Relaxed structures: Y2Ru2Ga

In Y2Ru2Ga, every Ru atom was replaced by Fe, Co or Ir. Each began in the structure of Y2Ru2Ga, and the atoms and the lattice relaxed within its symmetry.

Y2Ru2Ga (Immm), relaxed in PBEsol (our DFT code):
{"group": "Immm", "cell": {"a": 4.104, "b": 5.656, "c": 8.381}, "sites": [["Ga", "2b", 0, 0.5, 0.5], ["Ru", "4g", 0, 0.2771, 0], ["Y", "4i", 0, 0, 0.2927]]}

Y2Ru2Ga (Immm), relaxed in vdW-DF3-opt1 (Quantum ESPRESSO):
{"group": "Immm", "cell": {"a": 4.105, "b": 5.693, "c": 8.36}, "sites": [["Ga", "2b", 0, 0.5, 0.5], ["Ru", "4g", 0, 0.2772, 0], ["Y", "4i", 0, 0, 0.2925]]}

Y2Ru2Ga (Immm), relaxed in HISS (our DFT code):
{"group": "Immm", "cell": {"a": 4.254, "b": 5.608, "c": 8.306}, "sites": [["Ga", "2b", 0, 0.5, 0.5], ["Ru", "4g", 0, 0.2789, 0], ["Y", "4i", 0, 0, 0.2914]]}

Y2Ru2Ga (Immm), relaxed in HSE06 (our DFT code):
{"group": "Immm", "cell": {"a": 4.205, "b": 5.653, "c": 8.366}, "sites": [["Ga", "2b", 0, 0.5, 0.5], ["Ru", "4g", 0, 0.2794, 0], ["Y", "4i", 0, 0, 0.2915]]}

Y2Fe2Ga (Immm), spin-polarized, relaxed in PBEsol (our DFT code):
{"group": "Immm", "cell": {"a": 4.085, "b": 5.211, "c": 8.421}, "sites": [["Fe", "4g", 0, 0.283, 0], ["Ga", "2b", 0, 0.5, 0.5], ["Y", "4i", 0, 0, 0.2982]]}

Y2Fe2Ga (Immm), spin-polarized, relaxed in HSE06 (our DFT code) (doubtful):
{"group": "Immm", "cell": {"a": 4.353, "b": 5.349, "c": 9.098}, "sites": [["Fe", "4g", 0, 0.2574, 0], ["Ga", "2b", 0, 0.5, 0.5], ["Y", "4i", 0, 0, 0.3001]]}

Y2Co2Ga (Immm), relaxed in r2SCAN (our DFT code):
{"group": "Immm", "cell": {"a": 4.066, "b": 5.364, "c": 8.311}, "sites": [["Co", "4g", 0, 0.2904, 0], ["Ga", "2b", 0, 0.5, 0.5], ["Y", "4i", 0, 0, 0.2923]]}

Y2Co2Ga (Immm), relaxed in PBEsol (our DFT code):
{"group": "Immm", "cell": {"a": 4.01, "b": 5.332, "c": 8.219}, "sites": [["Co", "4g", 0, 0.2833, 0], ["Ga", "2b", 0, 0.5, 0.5], ["Y", "4i", 0, 0, 0.2939]]}

Y2Co2Ga (Immm), relaxed in HSE06 (our DFT code):
{"group": "Immm", "cell": {"a": 4.185, "b": 5.379, "c": 8.09}, "sites": [["Co", "4g", 0, 0.2997, 0], ["Ga", "2b", 0, 0.5, 0.5], ["Y", "4i", 0, 0, 0.2883]]}

Y2Ir2Ga (Immm), relaxed in PBEsol (our DFT code):
{"group": "Immm", "cell": {"a": 4.102, "b": 5.733, "c": 8.349}, "sites": [["Ga", "2b", 0, 0.5, 0.5], ["Ir", "4g", 0, 0.264, 0], ["Y", "4i", 0, 0, 0.2993]]}

Y2Ir2Ga (Immm), relaxed in vdW-DF3-opt1 (Quantum ESPRESSO):
{"group": "Immm", "cell": {"a": 4.108, "b": 5.771, "c": 8.32}, "sites": [["Ga", "2b", 0, 0.5, 0.5], ["Ir", "4g", 0, 0.2636, 0], ["Y", "4i", 0, 0, 0.2993]]}

Y2Ir2Ga (Immm), relaxed in HISS (our DFT code):
{"group": "Immm", "cell": {"a": 4.11, "b": 5.806, "c": 8.365}, "sites": [["Ga", "2b", 0, 0.5, 0.5], ["Ir", "4g", 0, 0.258, 0], ["Y", "4i", 0, 0, 0.302]]}

Y2Ir2Ga (Immm), relaxed in HSE06 (our DFT code):
{"group": "Immm", "cell": {"a": 4.124, "b": 5.804, "c": 8.379}, "sites": [["Ga", "2b", 0, 0.5, 0.5], ["Ir", "4g", 0, 0.2601, 0], ["Y", "4i", 0, 0, 0.3013]]}

Y2Fe2Ga (Immm), held on the lattice of Y2Ru2Ga, spin-polarized, relaxed in r2SCAN (our DFT code):
{"group": "Immm", "cell": {"a": 4.149, "b": 5.694, "c": 8.457}, "sites": [["Fe", "4g", 0, 0.2843, 0], ["Ga", "2b", 0, 0.5, 0.5], ["Y", "4i", 0, 0, 0.2916]]}

Y2Fe2Ga (Immm), held on the lattice of Y2Ru2Ga, spin-polarized, relaxed in PBEsol (our DFT code):
{"group": "Immm", "cell": {"a": 4.105, "b": 5.655, "c": 8.381}, "sites": [["Fe", "4g", 0, 0.2994, 0], ["Ga", "2b", 0, 0.5, 0.5], ["Y", "4i", 0, 0, 0.2945]]}

Y2Fe2Ga (Immm), held on the lattice of Y2Ru2Ga, spin-polarized, relaxed in HSE06 (our DFT code):
{"group": "Immm", "cell": {"a": 4.205, "b": 5.652, "c": 8.368}, "sites": [["Fe", "4g", 0, 0.2783, 0], ["Ga", "2b", 0, 0.5, 0.5], ["Y", "4i", 0, 0, 0.2925]]}
